Relaxed structures: Mn2Pd9Ag

One point defect at a time was put into Mn2Pd9Ag: Mn vacancy; Mn-on-Ag antisite. The perfect cell has 48 atoms. Its lattice was held, and the atoms relaxed.

Mn2Pd9Ag (P4/mmm), spin-polarized, relaxed in r2SCAN:
{"group": "P4/mmm", "cell": {"a": 3.927, "c": 11.719}, "sites": [["Ag", "1a", 0, 0, 0], ["Mn", "2g", 0, 0, 0.3345], ["Pd", "1c", 0.5, 0.5, 0], ["Pd", "2e", 0, 0.5, 0.5], ["Pd", "2h", 0.5, 0.5, 0.3357], ["Pd", "4i", 0, 0.5, 0.1717]]}

Mn2Pd9Ag (P4/mmm), spin-polarized, relaxed in PBEsol:
{"group": "P4/mmm", "cell": {"a": 3.88, "c": 11.602}, "sites": [["Ag", "1a", 0, 0, 0], ["Mn", "2g", 0, 0, 0.3349], ["Pd", "1c", 0.5, 0.5, 0], ["Pd", "2e", 0, 0.5, 0.5], ["Pd", "2h", 0.5, 0.5, 0.3361], ["Pd", "4i", 0, 0.5, 0.1724]]}

A neutral Mn vacancy in Mn2Pd9Ag (P4/mmm), 48-atom cell, spin-polarized, relaxed in r2SCAN:
{"group": "I4mm", "cell": {"a": 7.853, "c": 23.438}, "sites": [["Ag", "2a", 0, 0, 0.0001], ["Ag", "2a", 0, 0, 0.5003], ["Ag", "4b", 0, 0.5, 0.0008], ["Mn", "2a", 0, 0, 0.3331], ["Mn", "2a", 0, 0, 0.6669], ["Mn", "2a", 0, 0, 0.8328], ["Mn", "4b", 0, 0.5, 0.1671], ["Mn", "4b", 0, 0.5, 0.3315], ["Pd", "8c", 0.2481, 0.2481, 0.168], ["Pd", "8c", 0.2496, 0.2496, 0.0004], ["Pd", "8c", 0.2496, 0.2496, 0.3317], ["Pd", "8d", 0, 0.2473, 0.0869], ["Pd", "8d", 0, 0.248, 0.2491], ["Pd", "8d", 0, 0.2503, 0.7494], ["Pd", "8d", 0, 0.2504, 0.4143], ["Pd", "8d", 0, 0.2504, 0.914], ["Pd", "8d", 0, 0.2509, 0.5863]]}

A neutral Mn vacancy in Mn2Pd9Ag (P4/mmm), 48-atom cell, spin-polarized, relaxed in PBEsol:
{"group": "I4mm", "cell": {"a": 7.761, "c": 23.204}, "sites": [["Ag", "2a", 0, 0, 0.0003], ["Ag", "2a", 0, 0, 0.5002], ["Ag", "4b", 0, 0.5, 0.0007], ["Mn", "2a", 0, 0, 0.3326], ["Mn", "2a", 0, 0, 0.6671], ["Mn", "2a", 0, 0, 0.8326], ["Mn", "4b", 0, 0.5, 0.1673], ["Mn", "4b", 0, 0.5, 0.3315], ["Pd", "8c", 0.2487, 0.2487, 0.1681], ["Pd", "8c", 0.2496, 0.2496, 0.0004], ["Pd", "8c", 0.2497, 0.2497, 0.3316], ["Pd", "8d", 0, 0.2476, 0.0872], ["Pd", "8d", 0, 0.2482, 0.2492], ["Pd", "8d", 0, 0.2502, 0.4139], ["Pd", "8d", 0, 0.2503, 0.9138], ["Pd", "8d", 0, 0.2504, 0.7495], ["Pd", "8d", 0, 0.2508, 0.5865]]}

A neutral Mn-on-Ag antisite in Mn2Pd9Ag (P4/mmm), 48-atom cell, spin-polarized, relaxed in r2SCAN:
{"group": "I4/mmm", "cell": {"a": 7.853, "c": 23.438}, "sites": [["Ag", "2b", 0, 0, 0.5], ["Ag", "4c", 0, 0.5, 0], ["Mn", "2a", 0, 0, 0], ["Mn", "4e", 0, 0, 0.1671], ["Mn", "4e", 0, 0, 0.3331], ["Mn", "8g", 0, 0.5, 0.1675], ["Pd", "8h", 0.2466, 0.2466, 0], ["Pd", "16m", 0.2498, 0.2498, 0.1676], ["Pd", "16n", 0, 0.2479, 0.0851], ["Pd", "16n", 0, 0.2499, 0.25], ["Pd", "16n", 0, 0.2507, 0.4145]]}

A neutral Mn-on-Ag antisite in Mn2Pd9Ag (P4/mmm), 48-atom cell, spin-polarized, relaxed in PBEsol:
{"group": "I4/mmm", "cell": {"a": 7.761, "c": 23.204}, "sites": [["Ag", "2b", 0, 0, 0.5], ["Ag", "4c", 0, 0.5, 0], ["Mn", "2a", 0, 0, 0], ["Mn", "4e", 0, 0, 0.1673], ["Mn", "4e", 0, 0, 0.3332], ["Mn", "8g", 0, 0.5, 0.1675], ["Pd", "8h", 0.2466, 0.2466, 0], ["Pd", "16m", 0.2497, 0.2497, 0.1678], ["Pd", "16n", 0, 0.2473, 0.0854], ["Pd", "16n", 0, 0.2499, 0.2501], ["Pd", "16n", 0, 0.2509, 0.4142]]}
